Hexagonal NaRh3B from first principles

This crystal was derived from NaPt3B (P6/mmm) by replacing Pt by Rh.

Method
The geometry is from r2SCAN (our DFT code, 500 eV cutoff) under symmetry constraints. Values from the hybrid HSE06 (our DFT code), PBEsol (our DFT code) and the machine-learned potential PET-OMAD-S follow a separate relaxation.

Computing times, on virtual CPUs of a shared AMD EPYC server
Method | k-points | One run
r2SCAN (our DFT code) | 7×7×6 | 50 s on 1 CPU
r2SCAN (GPAW) | 7×7×6 | not given
PBEsol (our DFT code) | 7×7×6 | 20 s on 1 CPU
r2SCAN+SOC (our DFT code) | 7×7×6 | 70 s on 1 CPU
mBEEF (VASP) | 7×7×6 | not given
HSE06 (our DFT code) | 7×7×6 | 47 s on 8 CPUs
PET-OMAD-S | n/a | under 1 s on 1 CPU
PBEsol+DMFT (w2dynamics) | 8×8×8 | not given
One run is the wall time to compute the 10-atom cell from scratch, at fixed geometry with those k-points, plus any analysis of its bands, orbitals and charges, which differs between methods. DMFT's k-points and times are for primitive cells, which can have fewer atoms, and one run covers its bands and all the iterations of its loop.

A machine-learned potential finds that this structure, once disturbed, distorts and gains at least 19 meV per atom. HSE06 tends to make a metal's bands too wide and its moments too large, so a GGA is often nearer to measurement. The density of states is a broadened average over interpolated bands, and can be 20% or more from the value at the Fermi level itself.

Structure
{"space_group": "P6/mmm (No. 191)", "abc_angstrom": [5.44, 5.44, 5.411], "angles": [90, 90, 120], "sites": [["B", "2c", 0.3333, 0.6667, 0], ["Na", "1a", 0, 0, 0], ["Na", "1b", 0, 0, 0.5], ["Rh", "6i", 0, 0.5, 0.2628]]}

Stability
At 0 K, HSE06 finds it unstable, with imaginary vibration at the zone centre (down to 86i cm⁻¹).

Properties
Property | r2SCAN | HSE06 | PBEsol | PET-OMAD-S
Formation energy (eV/atom) | −0.094 | −0.137 | −0.017 | −0.055
Volume per atom (Å³) | 13.87 | 13.82 | 13.68 | 13.62
Density of states at E_F (states/eV per atom) | 0.91 | 0.59 | 0.98 | n/a

It has no band gap in r2SCAN, and the states at the Fermi level are mainly Rh d. It has none in HSE06 either. With 9×9×8 k-points in place of 7×7×6, r2SCAN gives a density of states at E_F of 0.99 states/eV per atom. Dynamical mean-field theory (PBEsol+DMFT in w2dynamics; U = 4.5 eV and J = 0.67 eV on Rh d) describes the paramagnet at 600 K. Such results depend on U and J. The paramagnet is a Fermi liquid. It has a mass enhancement of 1.3 and no large unscreened d moment.